Crystal record: EuPt4Ga4 (P63/mmc)

The starting structure is that of DyPt4In4 (P63/mmc), with Dy replaced by Eu, and In replaced by Ga.

Method
VASP relaxed the atoms and the lattice in PBE+U, with PBE PAW potentials (Ga_d, Eu, Pt), a 520 eV cutoff, Gaussian smearing of 0.1 eV, U = 6 eV on Eu f and 7×7×1 k-points along the computed cell's own vectors. The spins are collinear and spin–orbit coupling is left out, so no moment has an orbital part. An atom's moment is the part within a sphere round it, so the atoms' moments needn't add up to the cell's. In a test, a search of spin orders like the one below ended with antiparallel spins for three in four known antiferromagnets, and with parallel ones for seven in eight ferromagnets.

Computing times, on virtual CPUs of a shared Intel Xeon server
Method | k-points | Work | Runs | Total CPU time
PBE+U (VASP) | 7×7×1 | 1 cell of 18 atoms, relaxed | 15 | 14 h
A total includes any relaxation, mostly from another method's geometry, and further runs for band edges, spin states, other properties or references, whose cells and meshes can differ.

The PBE+U formation energy is against the pure elements, each relaxed by the same method, and has no fitted corrections. In a test on known compounds, such values lay typically 0.05 eV per atom from measured enthalpies, and over 0.18 in one case of ten. It doesn't show whether the crystal is stable against other compounds.

Results
Net spin moment of the 18-atom cell: PBE+U gives 14.26 μB
Formation energy: PBE+U gives −0.653 eV/atom
Volume: PBE+U gives 19.12 Å³ per atom

In PBE+U the state given has parallel spins, and no gap or one of under 0.1 eV. Its spins started with sizes of 7 μB on Eu. The crystal was first relaxed from a start with parallel spins, and one other pattern of signs was then tried at that geometry. The first state is the one given. The other had antiparallel spins that cancel, and lay 4 meV per atom of Eu above it. So small a difference leaves the true order open. The relaxation kept the symmetry of the atoms and their starting spins. Any distortions of under 0.02 Å were then averaged out.

Structure
The crystal is hexagonal, P63/mmc (No. 194), with a = 4.331 Å, c = 21.188 Å. These and the sites are of the conventional cell, and the computed one has 18 atoms.

Element | Site | Position | Spin moment in PBE+U (μB)
Ga | 4f | 2/3, 1/3, 0.0351 | 0.00
Ga | 4e | 0, 0, 0.1379 | 0.00
Eu | 2c | 1/3, 2/3, 1/4 | 6.70
Pt | 4f | 1/3, 2/3, 0.0834 | 0.00
Pt | 4f | 2/3, 1/3, 0.1564 | −0.01